Magnetic moments of HgMn5O8 (F-43m)

The starting structure is that of Fe5ZnO8 (F-43m), with Fe replaced by Mn, and Zn replaced by Hg.

VASP relaxed the atoms and the lattice in PBE+U, with PBE PAW potentials (O, Mn_pv, Hg), a 520 eV cutoff, Gaussian smearing of 0.05 eV, U = 3.9 eV on Mn d and 5×5×5 k-points along the computed cell's own vectors. r2SCAN was run once at that geometry, with no U, from the same starting spins. The spins are collinear and spin–orbit coupling is left out, so no moment has an orbital part. An atom's moment is the part within a sphere round it, so the atoms' moments needn't add up to the cell's. In a test, such moments on V to Ni lay typically 0.2 to 0.4 μB from measured ordered moments. In a test, a search of spin orders like the one below ended with antiparallel spins for three in four known antiferromagnets, and with parallel ones for seven in eight ferromagnets.

Computing times, on virtual CPUs of a shared Intel Xeon server
Method | k-points | Work | Runs | Total CPU time
PBE+U (VASP) | 5×5×5 | 1 cell of 14 atoms, relaxed | 5 | 56 min
r2SCAN (VASP) | 5×5×5 | 1 cell of 14 atoms, fixed geometry | 1 | 9.8 min
A total includes any relaxation, mostly from another method's geometry, and further runs for band edges, spin states, other properties or references, whose cells and meshes can differ.

A machine-learned potential finds that the relaxed structure, once disturbed, distorts and gains about 53 meV per atom or more. In a metal, r2SCAN tends to overstate moments. The PBE+U formation energy is against the pure elements, each relaxed by the same method but with no U on Mn. It includes the fitted corrections of Wang et al. (2021) that the Materials Project uses: −0.687 eV for each O and −1.668 eV for each Mn. In a test on known compounds, such values lay typically 0.05 eV per atom from measured enthalpies, and over 0.18 in one case of ten. It doesn't show whether the crystal is stable against other compounds.

The crystal is cubic, F-43m (No. 216), with a = 8.844 Å. These and the sites are of the conventional cell, and the computed one has 14 atoms.

Element | Site | Position | Spin moment in PBE+U (μB) | Spin moment in r2SCAN (μB)
O | 16e | 0.1123, 0.1123, 0.1123 | −0.09 | 0.01
O | 16e | 0.1453, 0.1453, 0.6453 | −0.13 | −0.04
Mn | 4c | 1/4, 1/4, 1/4 | 4.58 | 4.48
Mn | 16e | 0.1239, 0.1239, 0.8761 | 4.12 | 3.93
Hg | 4b | 0, 0, 1/2 | 0.05 | 0.06

Net spin moment of the 14-atom cell: PBE+U gives 21.00 μB, r2SCAN gives 20.99 μB
Formation energy: PBE+U gives −1.756 eV/atom
Volume: PBE+U gives 12.35 Å³ per atom

In PBE+U the state given has parallel spins, and no gap or one of under 0.1 eV. Its spins started with sizes of 5 μB on Mn. The crystal was first relaxed from a start with parallel spins, and two other patterns of signs were then tried at that geometry. The first state is the one given. The nearest other had antiparallel spins that don't cancel, with a net moment of 11.00 μB for this cell, and lay 4 meV per atom of Mn above it. So small a difference leaves the true order open. The relaxation kept the symmetry of the atoms and their starting spins. Any distortions of under 0.02 Å were then averaged out.